Relaxed structures from a DFT study of interstitial B in AlSb (F-43m)

They can include metastable forms and reference structures, such as a clean host or a free molecule. Learned potentials proposed many of the starting structures, and made any amorphous part.

A periodic cell (Al64BSb64, charge +1), relaxed in r2SCAN+rVV10:
129
Lattice="-12.3163 0 12.3163 0 12.3163 12.3163 -12.3163 12.3163 0" pbc="T T T"
Al -3.062 3.056 0.04
Al -6.156 6.155 -0.002
Al -9.253 9.248 0.043
Al -0.012 3.021 3.022
Al -9.287 12.303 3.029
Al -3.062 0.036 3.059
Al -6.165 3.087 3.09
Al -9.225 6.148 3.092
Al -3.087 6.162 3.083
Al -12.273 9.249 3.063
Al -6.153 9.231 3.086
Sb -4.618 4.62 4.622
Sb -7.694 7.697 4.623
Sb -10.768 10.776 4.63
Sb -13.855 13.862 4.627
Al -0.003 6.129 6.133
Al -3.088 9.222 6.147
Al -6.179 12.309 6.137
Al -9.244 15.384 6.147
Al -9.226 3.088 6.152
Al -3.084 3.082 6.163
Al -6.158 6.157 6.158
Al -9.23 9.232 6.164
Al -12.321 12.31 6.16
Sb -7.693 4.621 7.698
Sb -10.78 7.698 7.695
Sb -4.617 7.694 7.698
Sb -13.859 10.772 7.697
Sb -7.697 10.778 7.701
Sb -10.779 13.85 7.693
Sb -16.934 13.851 7.697
Sb -13.851 16.93 7.7
Al -6.152 3.083 9.231
Al -3.089 6.143 9.227
Al -9.233 6.163 9.229
Al -12.319 9.236 9.237
Al -6.168 9.222 9.228
Al -15.395 12.313 9.238
Al -9.243 12.313 9.237
Al -12.315 15.385 9.237
Al -6.165 15.398 9.238
Al -9.225 18.458 9.238
Al -9.257 0.037 9.254
Al -12.275 3.056 9.255
Sb -10.767 4.627 10.776
Sb -13.86 7.696 10.773
Sb -7.7 7.695 10.781
Sb -16.936 10.773 10.773
Sb -10.779 10.773 10.775
Sb -4.638 10.775 10.783
Sb -20.005 13.863 10.776
Sb -13.855 13.851 10.777
Sb -7.703 13.855 10.771
Sb -16.932 16.93 10.781
Sb -10.771 16.924 10.771
Sb -13.848 19.989 10.783
Al -1.463 10.837 10.851
Al -9.294 3.021 12.304
Al -6.183 6.13 12.313
Al -12.323 6.157 12.31
Al -15.396 9.236 12.313
Al -9.246 9.233 12.316
B -24.613 12.333 12.336
Al -18.473 12.311 12.311
Al -12.316 12.313 12.316
Al -6.183 12.321 12.326
Al -15.395 15.385 12.317
Al -9.236 15.391 12.319
Al -12.305 18.442 12.326
Al -15.398 21.545 12.377
Sb -23.239 13.699 13.71
Sb -20.055 16.889 13.845
Sb -13.69 23.249 13.778
Sb -13.857 4.626 13.865
Sb -16.937 7.698 13.853
Sb -10.781 7.688 13.852
Sb -20.003 10.776 13.864
Sb -13.857 10.774 13.853
Sb -7.703 10.766 13.859
Sb -16.94 13.85 13.853
Sb -10.778 13.854 13.855
Sb -4.64 13.856 13.861
Sb -13.861 16.925 13.86
Sb -7.696 16.933 13.853
Sb -16.958 19.981 13.883
Sb -10.772 19.988 13.86
Al -9.245 6.143 15.387
Al -12.317 9.234 15.387
Al -15.396 12.313 15.389
Al -9.238 12.316 15.392
Al -18.485 15.384 15.389
Al -12.314 15.391 15.396
Al -15.394 18.458 15.407
Al -18.483 21.548 15.403
Sb -13.851 7.695 16.932
Sb -16.931 10.778 16.934
Sb -10.772 10.767 16.928
Sb -20.05 13.844 16.899
Sb -7.697 13.85 16.935
Sb -13.861 13.855 16.929
Sb -23.103 16.89 16.894
Sb -16.944 16.923 16.933
Sb -10.779 16.933 16.936
Sb -20.018 20.001 16.93
Sb -13.854 20.031 16.912
Sb -16.913 23.089 16.911
Al -12.306 12.32 18.448
Al -15.394 15.397 18.468
Al -18.475 18.468 18.473
Al -12.318 18.471 18.476
Al -21.545 21.549 18.465
Al -15.394 21.55 18.474
Al -18.474 24.628 18.475
Sb -13.848 10.774 19.994
Sb -16.955 13.875 19.993
Sb -10.772 13.856 19.993
Sb -20.015 16.923 20.004
Sb -13.855 16.907 20.036
Sb -23.063 19.981 19.99
Sb -16.938 20.007 20.011
Sb -20.037 23.089 20.036
Al -24.569 21.545 21.55
Al -15.394 12.364 21.554
Al -15.395 18.469 21.554
Al -18.475 21.55 21.555
Sb -16.912 16.907 23.093
Sb -20.036 20.031 23.095
Sb -13.697 13.773 23.252
Sb -23.171 23.249 23.259

A periodic cell (Al64BSb64, charge -1), relaxed in r2SCAN+rVV10:
129
Lattice="-12.3163 0 12.3163 0 12.3163 12.3163 -12.3163 12.3163 0" pbc="T T T"
Al -9.168 9.357 0.221
Al -3.021 6.068 3.08
Al -9.228 6.184 3.105
Al -12.312 15.329 3.075
Al -9.712 12.22 3.354
B -7.791 11.642 3.957
Sb -7.643 7.77 4.546
Sb -4.664 4.638 4.624
Sb -13.923 13.859 4.623
Sb -11.224 10.638 4.785
Al -8.654 10.156 5.259
Al -6.339 12.017 5.684
Al -9.223 3.088 6.161
Al -3.128 3.095 6.162
Al -6.196 6.211 6.164
Al -9.33 15.349 6.178
Al -12.289 18.441 6.169
Al -12.27 6.186 6.253
Al -12.544 12.319 6.293
Sb -10.598 7.833 7.465
Sb -7.71 10.796 7.645
Sb -7.714 4.647 7.711
Sb -4.593 7.699 7.686
Sb -16.95 13.842 7.711
Sb -10.846 13.807 7.714
Sb -13.865 16.925 7.699
Sb -13.958 10.702 7.822
Al -9.371 6.202 9.146
Al -12.224 9.1 9.122
Al -6.164 3.095 9.229
Al -6.201 9.225 9.165
Al -9.241 12.288 9.208
Al -15.392 18.474 9.242
Al -21.54 12.307 9.263
Al -15.455 12.3 9.3
Al -12.333 15.396 9.256
Al -9.219 18.477 9.289
Al -12.258 21.545 9.294
Sb -13.809 7.649 10.713
Sb -7.739 7.673 10.698
Sb -10.784 10.723 10.715
Sb -4.663 10.762 10.715
Sb -7.711 13.844 10.74
Sb -10.775 4.577 10.76
Sb -16.963 10.743 10.833
Sb -19.981 13.844 10.792
Sb -13.859 13.839 10.789
Sb -16.922 16.926 10.78
Sb -10.787 16.935 10.799
Sb -13.855 20.017 10.788
Al -12.317 6.107 12.298
Al -6.18 6.182 12.254
Al -15.318 9.191 12.257
Al -9.236 9.213 12.273
Al -3.136 9.238 12.276
Al -12.274 12.283 12.273
Al -6.186 12.293 12.282
Al -0.048 12.291 12.296
Al -21.541 15.376 12.31
Al -15.352 15.419 12.327
Al -9.227 15.381 12.309
Al -3.096 15.353 12.287
Al -6.147 18.392 12.267
Al -12.3 18.505 12.339
Al -18.414 12.359 12.364
Sb -16.781 7.533 13.725
Sb -13.832 4.535 13.837
Sb -10.765 7.66 13.825
Sb -13.802 10.743 13.81
Sb -7.712 10.75 13.837
Sb -23.094 13.802 13.826
Sb -10.769 13.837 13.84
Sb -4.651 13.833 13.837
Sb -20.003 16.95 13.81
Sb -16.958 19.997 13.835
Sb -13.924 23.076 13.831
Sb -16.85 13.864 13.882
Sb -7.713 16.933 13.863
Sb -13.83 16.955 13.878
Sb -10.787 20.05 13.911
Sb -19.741 10.841 14.1
Al -18.196 9.046 15.325
Al -18.44 15.427 15.323
Al -12.286 9.203 15.376
Al -6.176 9.216 15.384
Al -15.294 12.284 15.382
Al -9.233 12.297 15.386
Al -3.126 12.298 15.394
Al -12.275 15.402 15.4
Al -6.17 15.383 15.39
Al -21.553 18.449 15.383
Al -15.454 18.433 15.399
Al -12.512 21.446 15.387
Sb -20.065 13.968 16.816
Sb -13.8 7.636 16.919
Sb -16.711 10.627 16.879
Sb -10.767 10.752 16.931
Sb -7.703 13.84 16.937
Sb -13.813 13.858 16.934
Sb -23.104 16.905 16.917
Sb -20.022 19.987 16.934
Sb -16.958 23.062 16.944
Sb -16.958 16.897 16.955
Sb -10.772 16.955 16.956
Sb -13.942 19.905 16.989
Al -15.257 9.177 18.517
Al -12.286 12.306 18.48
Al -15.428 15.32 18.493
Al -18.511 18.43 18.486
Al -21.549 21.533 18.482
Al -15.44 21.515 18.502
Al -18.485 24.615 18.482
Sb -17.053 13.664 19.783
Sb -10.752 13.847 20.026
Sb -20.048 16.88 20.025
Sb -13.866 16.888 19.986
Sb -23.075 19.992 20.036
Sb -16.978 19.966 20.043
Sb -20.014 23.07 20.035
Sb -13.786 10.765 20.059
Al -18.436 15.258 21.427
Al -15.467 12.315 21.456
Al -15.394 18.416 21.541
Al -12.34 15.366 21.551
Al -18.494 21.523 21.595
Sb -13.902 13.805 23.047
Sb -16.962 16.84 23.016
Sb -20.038 20.055 23.205
Sb -23.035 23.084 23.171

A periodic cell (Al64BSb64, atomic moments summing to 0.5 μB), relaxed in r2SCAN+rVV10:
129
Lattice="-12.3163 0 12.3163 0 12.3163 12.3163 -12.3163 12.3163 0" pbc="T T T"
Al -0.012 0.004 0.007
Al -6.156 6.146 0.012
Al -9.249 9.248 0.036
Al -3.073 0.004 3.073
Al -12.309 9.238 3.078
Al -6.16 9.238 3.08
Sb -4.623 4.62 4.612
Sb -7.699 7.696 4.618
Sb -10.773 10.783 4.618
Sb -13.854 13.857 4.617
Al -6.104 0.025 6.102
Al -0.055 6.13 6.14
Al -15.341 9.243 6.143
Al -9.233 3.068 6.163
Al -3.086 3.077 6.15
Al -12.304 6.151 6.157
Al -6.161 6.156 6.157
Al -9.235 9.24 6.157
Al -3.089 9.237 6.158
Al -12.306 12.328 6.159
Sb -7.699 4.614 7.697
Sb -10.772 7.697 7.697
Sb -4.625 7.695 7.699
Sb -13.84 10.789 7.702
Sb -7.699 10.781 7.697
Sb -16.927 13.854 7.697
Sb -10.769 13.868 7.696
Sb -13.874 16.914 7.707
Al -12.312 3.077 9.242
Al -6.165 3.069 9.233
Al -9.236 6.156 9.239
Al -3.092 6.15 9.238
Al -12.308 9.238 9.238
Al -6.162 9.24 9.237
Al -15.409 12.296 9.243
Al -9.235 12.324 9.236
Al -3.093 12.33 9.236
Al -12.317 15.391 9.246
Al -9.294 0.027 9.297
Al -15.348 6.131 9.25
Al -0.058 9.244 9.252
Sb -16.976 10.732 10.731
Sb -10.776 4.619 10.781
Sb -13.846 7.702 10.782
Sb -7.698 7.697 10.777
Sb -10.772 10.781 10.776
Sb -4.624 10.783 10.776
Sb -13.861 13.841 10.773
Sb -20.015 13.857 10.792
Sb -7.698 13.869 10.772
Sb -16.941 16.92 10.778
Sb -10.77 16.941 10.764
Sb -13.877 20 10.793
Al -15.396 3.087 12.316
Al -12.311 6.165 12.322
Al -6.161 6.152 12.313
Al -15.407 9.243 12.301
Al -9.237 9.238 12.316
Al -3.09 9.239 12.317
Al -18.464 12.295 12.3
Al -12.321 12.31 12.32
Al -6.163 12.328 12.31
Al -21.556 15.398 12.324
Al -15.395 15.382 12.316
Al -9.255 15.39 12.313
Al -12.315 18.461 12.312
Sb -16.94 7.703 13.849
Sb -7.702 10.789 13.847
Sb -16.936 13.841 13.85
Sb -13.857 4.627 13.855
Sb -10.774 7.703 13.861
Sb -20.011 10.79 13.865
Sb -13.855 10.762 13.857
Sb -10.774 13.839 13.864
Sb -23.099 13.859 13.859
Sb -4.617 13.859 13.852
Sb -20.007 16.925 13.859
Sb -13.854 16.923 13.853
Sb -7.707 16.925 13.851
Sb -16.929 20.001 13.85
Sb -10.784 20.002 13.861
Sb -13.859 23.086 13.857
Al -12.32 3.087 15.395
Al -9.243 6.145 15.38
Al -15.404 6.164 15.387
Al -12.299 9.246 15.416
Al -6.149 9.246 15.36
Al -21.552 12.329 15.402
Al -15.391 12.309 15.392
Al -9.25 12.291 15.415
Al -18.459 15.391 15.398
Al -12.316 15.383 15.395
Al -6.16 15.397 15.388
Al -15.394 18.459 15.395
Al -9.236 18.468 15.397
Sb -13.871 7.704 16.924
Sb -16.939 10.781 16.935
Sb -13.847 13.838 16.937
Sb -20.015 13.869 16.939
Sb -7.699 13.855 16.922
Sb -23.097 16.939 16.937
Sb -16.935 16.936 16.944
Sb -10.771 16.921 16.933
Sb -19.982 20 16.879
Sb -13.837 19.999 16.919
Sb -16.912 23.069 16.918
Sb -10.725 10.723 16.992
Al -18.478 12.323 18.474
Al -12.3 12.291 18.466
Al -21.545 15.416 18.481
Al -15.391 15.387 18.465
Al -18.468 18.511 18.488
Al -21.512 21.412 18.561
Sb -13.875 10.791 20.01
Sb -16.944 13.869 20.013
Sb -10.786 13.852 20.014
Sb -13.84 16.916 20.004
Sb -20.014 16.971 20.013
Sb -23.209 19.982 20.038
Sb -16.83 19.984 19.986
B -20.009 20.74 20.04
Sb -20.015 23.241 20.018
Al -18.485 15.415 21.545
Al -21.559 18.52 21.53
Al -18.499 21.428 21.485
Sb -13.861 13.86 23.094
Sb -16.935 16.938 23.089
Sb -20.049 20.006 23.146
Sb -23.119 23.07 23.11

A periodic cell (Al27BSb27, charge -1), relaxed in r2SCAN+rVV10:
55
Lattice="9.2372 0 -9.2372 0 9.2372 -9.2372 9.2372 9.2372 0" pbc="T T T"
Al 9.247 9.254 -18.4
Al 12.367 12.355 -18.404
Sb 10.802 10.809 -16.892
Sb 13.924 13.891 -16.861
Sb 16.94 16.931 -16.891
Sb 7.669 10.825 -13.868
Sb 13.912 10.799 -13.867
Sb 10.763 13.956 -13.901
Sb 13.776 17.016 -13.863
Sb 10.798 7.711 -13.834
Sb 16.955 13.881 -13.79
Al 12.321 12.375 -12.405
Al 15.318 15.429 -12.364
Al 9.242 9.291 -12.347
Al 15.449 9.277 -12.29
Al 9.243 15.44 -12.274
Al 3.146 9.265 -12.124
Al 9.184 3.26 -12.027
Sb 13.941 7.631 -10.905
Sb 7.659 7.721 -10.861
Sb 10.807 10.845 -10.851
Sb 7.65 13.888 -10.849
Sb 13.836 13.87 -10.783
Sb 4.724 10.844 -10.682
Sb 16.9 10.811 -10.651
Sb 10.789 16.927 -10.679
Sb 10.852 4.751 -10.641
Al 12.418 9.204 -9.477
Al 9.225 12.405 -9.351
Al 9.139 6.2 -9.265
Al 6.066 3.095 -9.159
Al 3.079 6.106 -9.164
Al 6.199 9.203 -9.212
Al 6.183 15.409 -9.242
Sb 10.736 7.839 -7.999
Sb 7.87 10.721 -7.812
Sb 7.659 4.657 -7.682
Sb 4.639 7.69 -7.675
Sb 13.759 10.704 -7.727
Sb 10.755 13.794 -7.655
B 9.95 9.829 -7.361
Al 11.329 11.31 -6.765
Al 12.231 6.307 -6.255
Al 9.224 3.12 -6.157
Al 15.371 9.268 -6.167
Al 6.069 6.084 -6.072
Al 0.025 6.151 -6.126
Al 3.107 9.241 -6.138
Al 6.313 12.262 -6.144
Al 9.362 9.414 -5.446
Sb 4.391 4.425 -4.853
Sb 7.645 7.668 -4.569
Sb 10.879 11.045 -4.117
Al 6.059 3.186 -3.183
Al 3.152 6.076 -3.178

A periodic cell (Al27BSb27, charge -1), relaxed in r2SCAN+rVV10:
55
Lattice="9.2372 0 -9.2372 0 9.2372 -9.2372 9.2372 9.2372 0" pbc="T T T"
Sb 13.832 13.926 -16.996
Sb 16.873 16.851 -16.988
Sb 10.74 10.692 -16.935
Al 9.334 6.241 -15.379
Al 15.43 18.423 -15.383
Al 9.248 12.24 -15.346
Al 12.301 15.292 -15.293
Sb 13.958 11.087 -14.151
Sb 7.748 10.673 -13.796
Sb 17.045 13.926 -13.827
Sb 13.879 16.88 -13.824
Sb 10.968 7.668 -13.714
Sb 10.81 13.706 -13.741
Al 9.288 3.095 -12.274
Al 6.203 6.14 -12.266
Al 3.123 9.191 -12.276
Al 6.238 12.257 -12.279
Al 9.351 9.218 -12.221
Al 12.389 12.127 -12.23
Al 9.279 15.299 -12.248
Sb 13.461 8.807 -11.91
Al 12.603 6.142 -11.845
Sb 16.925 10.711 -10.855
Sb 13.886 13.799 -10.762
Sb 10.784 4.601 -10.651
Sb 7.747 7.673 -10.713
Sb 4.65 10.748 -10.731
Sb 7.646 13.884 -10.708
Sb 10.813 16.882 -10.749
Sb 10.878 10.663 -10.569
B 13.563 7.402 -10.264
Al 15.092 6.279 -9.446
Al 9.192 18.394 -9.261
Al 3.116 6.099 -9.202
Al 12.409 8.761 -9.152
Al 6.2 9.218 -9.186
Al 3.087 12.246 -9.162
Al 15.345 12.164 -9.242
Al 9.252 12.309 -9.216
Al 9.192 6.09 -9.114
Sb 7.645 4.462 -7.677
Sb 4.654 7.663 -7.666
Sb 13.801 10.637 -7.683
Sb 7.737 10.791 -7.666
Sb 10.811 13.832 -7.641
Sb 10.718 7.596 -7.54
Al 6.311 12.579 -6.331
Al 3.138 3.063 -6.1
Al 6.151 6.064 -6.143
Al 3.148 9.26 -6.136
Al 9.291 9.26 -6.126
Sb 7.867 7.539 -4.738
Sb 10.826 10.771 -4.553
Sb 4.654 4.621 -4.47
Al 6.502 9.472 -3.706

A periodic cell (Al27BSb27, charge -1), relaxed in r2SCAN+rVV10:
55
Lattice="9.2372 0 -9.2372 0 9.2372 -9.2372 9.2372 9.2372 0" pbc="T T T"
Al 12.183 12.191 -18.453
Sb 10.495 10.522 -17.244
Sb 13.783 13.758 -16.981
Sb 16.833 16.928 -17.017
Al 12.162 9.319 -15.518
Al 9.259 12.181 -15.548
Al 18.425 15.461 -15.469
Al 15.36 12.299 -15.39
Al 12.313 15.337 -15.419
Sb 10.828 13.672 -13.969
Sb 10.71 7.74 -13.888
Sb 13.8 10.716 -13.898
Sb 7.665 10.804 -13.88
Sb 16.902 13.909 -13.932
Sb 13.853 16.924 -13.906
Al 18.43 12.392 -12.387
Al 9.462 15.259 -12.376
Al 12.16 6.162 -12.3
Al 3.137 9.239 -12.334
Al 9.183 9.258 -12.32
Al 12.343 12.27 -12.322
Al 15.382 15.403 -12.331
Al 14.887 9.239 -12.013
Sb 16.832 10.925 -10.927
Sb 10.699 4.586 -10.753
Sb 7.665 7.706 -10.769
Sb 4.635 10.799 -10.77
Sb 10.706 10.827 -10.775
Sb 13.865 13.841 -10.785
Sb 7.704 13.958 -10.81
Sb 10.975 16.804 -10.832
Sb 13.466 7.648 -10.549
Al 15.276 6.153 -9.272
Al 3.195 6.144 -9.168
Al 9.165 6.135 -9.217
Al 6.153 9.252 -9.207
Al 15.352 12.315 -9.214
Al 9.198 12.4 -9.242
Al 12.093 9.303 -9.094
Sb 7.713 10.813 -7.689
Sb 13.792 10.805 -7.671
Sb 10.787 13.895 -7.686
Sb 7.641 4.638 -7.624
Sb 4.658 7.737 -7.601
Sb 10.677 7.66 -7.623
Al 15.377 9.252 -6.189
Al 3.126 3.189 -6.102
Al 9.319 9.343 -6.143
Al 6.268 6.322 -5.979
Sb 10.84 10.857 -4.581
Sb 4.643 4.748 -4.536
Sb 8.042 7.781 -4.487
Al 6.172 3.123 -3.06
B 7.492 8.493 -2.404
Al 8.745 8.674 -0.729

A periodic cell (Al64BSb64, atomic moments summing to 0.5 μB), relaxed in r2SCAN+rVV10:
129
Lattice="-12.3163 0 12.3163 0 12.3163 12.3163 -12.3163 12.3163 0" pbc="T T T"
Al -0.018 0.011 0.011
Al -6.148 6.147 0.026
Al -9.262 9.264 0.05
Al -3.078 0.01 3.071
Al -6.154 3.078 3.081
Al -9.234 6.158 3.084
Al -12.313 9.245 3.082
Sb -4.618 4.627 4.612
Sb -7.695 7.702 4.618
Sb -10.771 10.787 4.618
Sb -13.856 13.859 4.614
Al -6.113 0.01 6.11
Al -3.095 3.067 6.148
Al -0.067 6.126 6.134
Al -15.346 9.248 6.141
Al -9.23 3.067 6.167
Al -12.302 6.152 6.157
Al -6.159 6.159 6.157
Al -9.234 9.242 6.157
Al -3.085 9.242 6.158
Al -12.301 12.335 6.156
Sb -7.697 4.618 7.697
Sb -10.771 7.701 7.696
Sb -4.623 7.701 7.695
Sb -13.836 10.794 7.693
Sb -7.695 10.784 7.694
Sb -16.935 13.846 7.701
Sb -10.767 13.877 7.696
Sb -13.885 16.908 7.7
Al -12.311 3.078 9.243
Al -6.169 3.066 9.231
Al -15.353 6.144 9.248
Al -9.234 6.158 9.236
Al -3.09 6.155 9.232
Al -12.306 9.245 9.234
Al -6.159 9.242 9.234
Al -15.385 12.316 9.24
Al -9.231 12.329 9.23
Al -12.296 15.419 9.245
Al -9.293 0.02 9.296
Al -0.07 9.255 9.256
Sb -16.945 10.763 10.746
Sb -10.731 16.986 10.734
Sb -10.775 4.625 10.778
Sb -13.842 7.712 10.782
Sb -7.696 7.7 10.773
Sb -10.767 10.785 10.771
Sb -4.622 10.786 10.771
Sb -20.015 13.852 10.79
Sb -13.842 13.867 10.773
Sb -7.698 13.877 10.766
Sb -16.941 16.922 10.765
Sb -13.885 20.01 10.793
Al -15.4 3.089 12.315
Al -9.241 3.08 12.317
Al -6.16 6.15 12.306
Al -12.314 6.163 12.321
Al -9.233 9.242 12.312
Al -3.096 9.242 12.32
Al -15.386 9.257 12.312
Al -18.462 12.306 12.309
Al -12.309 12.322 12.314
Al -6.161 12.333 12.3
Al -15.387 15.397 12.31
Al -9.249 15.413 12.299
Al -12.298 18.473 12.294
Sb -7.696 10.795 13.841
Sb -16.92 13.849 13.845
Sb -4.621 13.862 13.849
Sb -20.007 16.924 13.85
Sb -13.837 16.935 13.839
Sb -16.937 20.004 13.847
Sb -13.858 4.624 13.854
Sb -16.932 7.72 13.851
Sb -10.778 7.711 13.853
Sb -20.014 10.801 13.868
Sb -13.834 10.78 13.862
Sb -23.096 13.86 13.857
Sb -10.768 13.86 13.854
Sb -7.703 16.926 13.863
Sb -10.787 20.011 13.87
Sb -13.863 23.092 13.858
Al -12.319 3.084 15.393
Al -9.246 6.146 15.368
Al -15.4 6.167 15.384
Al -18.477 9.246 15.397
Al -6.154 9.246 15.358
Al -12.285 9.258 15.419
Al -21.551 12.338 15.408
Al -15.381 12.316 15.393
Al -9.248 12.299 15.405
Al -18.453 15.394 15.387
Al -12.309 15.394 15.389
Al -15.38 18.471 15.38
Sb -13.868 7.716 16.917
Sb -16.934 10.786 16.932
Sb -13.828 13.841 16.931
Sb -20.006 13.879 16.938
Sb -7.7 13.851 16.927
Sb -23.098 16.944 16.933
Sb -16.912 16.934 16.924
Sb -10.764 16.923 16.937
Sb -19.987 19.996 16.876
Sb -13.836 20.006 16.925
Sb -16.916 23.074 16.913
Sb -10.7 10.723 16.998
Al -18.473 12.326 18.472
Al -12.289 12.286 18.462
Al -21.546 15.419 18.475
Al -15.376 15.387 18.457
Al -18.454 18.503 18.463
Al -21.486 21.398 18.584
Sb -13.877 10.802 20.01
Sb -16.943 13.882 20.005
Sb -10.785 13.851 20.015
Sb -13.84 16.922 20.006
Sb -20.001 16.975 19.995
Sb -23.233 20.004 20.021
Sb -16.854 20 19.987
Sb -20.014 23.204 20.034
B -20.011 20.65 20.123
Al -15.415 12.338 21.548
Al -18.482 15.421 21.543
Al -21.503 18.601 21.474
Al -18.48 21.469 21.519
Sb -13.864 13.864 23.091
Sb -16.935 16.949 23.087
Sb -23.129 23.08 23.114
Sb -20.03 20.04 23.171

A periodic cell (Al27BSb27, atomic moments summing to 0.5 μB), relaxed in r2SCAN+rVV10:
55
Lattice="9.2372 0 -9.2372 0 9.2372 -9.2372 9.2372 9.2372 0" pbc="T T T"
Al 12.3 12.284 -18.451
Al 15.415 15.423 -18.456
Sb 10.712 10.707 -16.997
Sb 13.857 13.831 -16.933
Sb 16.904 16.9 -16.819
Al 12.313 9.258 -15.399
Al 9.251 12.283 -15.415
Al 12.319 15.366 -15.398
Al 9.26 6.13 -15.342
Al 6.144 9.235 -15.33
Sb 10.781 13.827 -13.867
Sb 10.791 7.708 -13.842
Sb 13.908 10.723 -13.81
Sb 7.702 10.791 -13.838
Sb 16.935 13.826 -13.844
Sb 13.854 16.901 -13.837
Al 6.168 6.133 -12.302
Al 3.116 9.241 -12.321
Al 9.236 9.233 -12.308
Al 6.17 12.337 -12.303
Al 12.331 12.289 -12.335
Sb 10.789 4.599 -10.777
Sb 7.697 7.689 -10.777
Sb 4.628 10.792 -10.776
Sb 10.767 10.792 -10.779
Sb 16.93 10.878 -10.777
Sb 13.848 13.838 -10.78
Sb 7.7 13.895 -10.777
Sb 10.828 16.913 -10.821
Sb 13.812 7.687 -10.726
Al 9.229 6.133 -9.254
Al 9.149 18.31 -9.287
Al 6.158 9.233 -9.247
Al 12.279 9.247 -9.228
Al 9.23 12.338 -9.25
Al 15.338 12.314 -9.195
Al 12.326 15.381 -9.237
Sb 7.698 4.591 -7.707
Sb 4.609 7.706 -7.707
Sb 10.777 7.666 -7.716
Sb 13.842 10.745 -7.669
Sb 7.694 10.791 -7.721
Sb 10.776 13.859 -7.694
Al 3.08 3.081 -6.157
Al 6.141 6.136 -6.2
Al 9.254 9.243 -6.222
Al 6.148 12.289 -6.145
Sb 7.742 7.668 -4.723
Sb 4.624 4.62 -4.62
Sb 10.796 10.746 -4.642
Al 0.054 3.074 -3.121
Al 3.079 6.147 -3.078
Al 9.234 6.176 -3.096
Al 6.229 9.093 -3.052
B 7.67 8.372 -1.546

A periodic cell (Al27BSb27, charge +2, net moment 1 μB), relaxed in HSE06:
55
Lattice="9.2372 0 -9.2372 0 9.2372 -9.2372 9.2372 9.2372 0" pbc="T T T"
Al 15.351 15.343 -18.37
Sb 10.598 10.625 -17.106
Sb 17.084 17.074 -16.991
Sb 13.777 13.798 -16.881
Sb 13.799 10.82 -13.895
Sb 10.786 13.824 -13.888
Sb 10.794 7.719 -13.835
Sb 7.713 10.788 -13.832
Sb 16.934 13.862 -13.845
Sb 13.857 16.938 -13.844
Al 15.383 9.317 -12.355
Al 6.166 6.172 -12.306
Al 9.244 9.241 -12.298
Al 12.31 12.336 -12.292
Al 9.292 15.395 -12.322
Sb 10.789 4.644 -10.775
Sb 7.703 7.709 -10.777
Sb 13.879 7.706 -10.76
Sb 4.638 10.79 -10.764
Sb 10.785 10.783 -10.773
Sb 13.862 13.868 -10.775
Sb 7.705 13.868 -10.745
Sb 17.101 10.703 -10.617
Sb 10.703 17.093 -10.616
Al 6.167 3.077 -9.191
Al 3.084 6.161 -9.186
Al 9.238 6.174 -9.248
Al 6.174 9.24 -9.241
Al 12.315 9.261 -9.214
Al 9.268 12.305 -9.205
B 9.244 18.454 -9.239
Sb 7.71 4.644 -7.698
Sb 4.636 7.722 -7.69
Sb 10.781 7.697 -7.708
Sb 7.692 10.785 -7.696
Sb 13.855 10.787 -7.687
Sb 10.797 13.845 -7.681
Al 9.205 3.033 -6.213
Al 6.15 6.152 -6.159
Al 3.023 9.227 -6.217
Al 9.261 9.256 -6.183
Al 6.159 0.047 -6.147
Al 3.097 3.082 -6.144
Al 0.059 6.147 -6.143
Al 12.301 6.181 -6.139
Al 6.176 12.321 -6.149
Sb 4.633 4.622 -4.622
Sb 7.71 7.715 -4.624
Sb 10.786 10.781 -4.635
Al 3.078 0.052 -3.071
Al 0.057 3.074 -3.079
Al 6.151 3.091 -3.086
Al 3.101 6.146 -3.097
Al 7.74 7.765 -1.414
Al 3.013 3.021 -0.032

A periodic cell (Al27BSb27, charge +1), relaxed in HSE06:
55
Lattice="9.2372 0 -9.2372 0 9.2372 -9.2372 9.2372 9.2372 0" pbc="T T T"
Al 15.381 15.371 -18.397
Sb 10.604 10.638 -17.108
Sb 17.086 17.088 -17.01
Sb 13.791 13.811 -16.901
Al 12.264 9.252 -15.443
Al 15.398 12.33 -15.385
Sb 13.835 10.804 -13.873
Sb 10.812 13.81 -13.915
Sb 10.794 7.721 -13.841
Sb 7.709 10.792 -13.84
Sb 16.935 13.867 -13.847
Sb 13.859 16.94 -13.848
Al 6.165 6.171 -12.304
Al 12.323 6.162 -12.31
Al 9.241 9.245 -12.303
Al 15.39 9.282 -12.319
Al 12.325 12.328 -12.309
Al 9.311 15.369 -12.33
Sb 10.778 4.638 -10.771
Sb 7.7 7.714 -10.769
Sb 4.63 10.791 -10.764
Sb 10.783 10.791 -10.777
Sb 7.712 13.847 -10.76
Sb 13.86 13.866 -10.77
Sb 13.846 7.708 -10.744
Sb 17.1 10.688 -10.61
Sb 10.696 17.089 -10.62
Al 6.173 3.064 -9.198
Al 3.078 6.175 -9.193
Al 9.231 6.168 -9.237
B 0.013 9.225 -9.219
Al 6.165 9.245 -9.229
Al 12.294 9.253 -9.218
Al 9.255 12.303 -9.215
Sb 7.697 4.636 -7.691
Sb 4.628 7.722 -7.677
Sb 10.772 7.699 -7.699
Sb 7.692 10.79 -7.688
Sb 13.843 10.786 -7.687
Sb 10.787 13.853 -7.685
Al 6.171 0.042 -6.159
Al 9.22 3.031 -6.219
Al 0.04 6.174 -6.155
Al 12.317 6.171 -6.156
Al 9.254 9.254 -6.177
Al 3.095 3.096 -6.138
Al 6.159 6.162 -6.148
Sb 4.629 4.636 -4.604
Sb 7.728 7.708 -4.627
Sb 10.784 10.786 -4.626
Al 3.073 0.041 -3.062
Al 0.037 3.068 -3.06
Al 6.154 3.085 -3.079
Al 7.754 7.722 -1.484
Al 3.015 3.031 -0.015
